Relaxed structures: Cs2PbZnBr6

In Cs2PbZnBr6 at 1.5 GPa, every Cs atom was replaced by Na, K, Rb or Tl. Each began in the structure of Cs2PbZnBr6, and the atoms and the lattice relaxed at 1.5 GPa within its symmetry.

Na2PbZnBr6 (P4/mmm), at 1.5 GPa, relaxed in PBE (Quantum ESPRESSO):
{"group": "P4/mmm", "cell": {"a": 5.629, "c": 10.754}, "sites": [["Br", "2e", 0, 0.5, 0.5], ["Br", "2f", 0, 0.5, 0], ["Br", "2h", 0.5, 0.5, 0.2775], ["Na", "2g", 0, 0, 0.3222], ["Pb", "1c", 0.5, 0.5, 0], ["Zn", "1d", 0.5, 0.5, 0.5]]}

K2PbZnBr6 (P4/mmm), at 1.5 GPa, relaxed in PBE (Quantum ESPRESSO):
{"group": "P4/mmm", "cell": {"a": 5.656, "c": 10.758}, "sites": [["Br", "2e", 0, 0.5, 0.5], ["Br", "2f", 0, 0.5, 0], ["Br", "2h", 0.5, 0.5, 0.2752], ["K", "2g", 0, 0, 0.291], ["Pb", "1c", 0.5, 0.5, 0], ["Zn", "1d", 0.5, 0.5, 0.5]]}

Rb2PbZnBr6 (P4/mmm), at 1.5 GPa, relaxed in PBE (Quantum ESPRESSO):
{"group": "P4/mmm", "cell": {"a": 5.675, "c": 10.784}, "sites": [["Br", "2e", 0, 0.5, 0.5], ["Br", "2f", 0, 0.5, 0], ["Br", "2h", 0.5, 0.5, 0.2747], ["Pb", "1c", 0.5, 0.5, 0], ["Rb", "2g", 0, 0, 0.2806], ["Zn", "1d", 0.5, 0.5, 0.5]]}

Tl2PbZnBr6 (P4/mmm), at 1.5 GPa, relaxed in PBE (Quantum ESPRESSO):
{"group": "P4/mmm", "cell": {"a": 5.65, "c": 10.736}, "sites": [["Br", "2e", 0, 0.5, 0.5], ["Br", "2f", 0, 0.5, 0], ["Br", "2h", 0.5, 0.5, 0.2766], ["Pb", "1c", 0.5, 0.5, 0], ["Tl", "2g", 0, 0, 0.2947], ["Zn", "1d", 0.5, 0.5, 0.5]]}
